Relaxed structures: CdZn3S2Se2

One point defect at a time was put into CdZn3S2Se2: Se vacancy (next to 3 Cd and 1 Zn); Cd vacancy. The perfect cell has 32 atoms. Its lattice was held, and the atoms relaxed.

A neutral Cd vacancy in CdZn3S2Se2 (P3m1), 32-atom cell, relaxed in PBEsol (VASP):
{"group": "P3m1", "cell": {"a": 7.885, "c": 13.135}, "sites": [["Cd", "3d", 0.0147, 0.5074, 0.5061], ["S", "1a", 0, 0, 0.1814], ["S", "1a", 0, 0, 0.6905], ["S", "3d", 0.002, 0.501, 0.186], ["S", "3d", 0.0022, 0.5011, 0.6985], ["Se", "1c", "2/3", "1/3", 0.4217], ["Se", "1c", "2/3", "1/3", 0.9392], ["Se", "3d", 0.1411, 0.2822, 0.4277], ["Se", "3d", 0.1671, 0.3342, 0.9393], ["Zn", "1a", 0, 0, 0.0046], ["Zn", "1c", "2/3", "1/3", 0.2342], ["Zn", "1c", "2/3", "1/3", 0.7481], ["Zn", "3d", 0.0009, 0.5004, 0.0074], ["Zn", "3d", 0.1596, 0.3192, 0.7494], ["Zn", "3d", 0.1649, 0.3299, 0.2422]]}
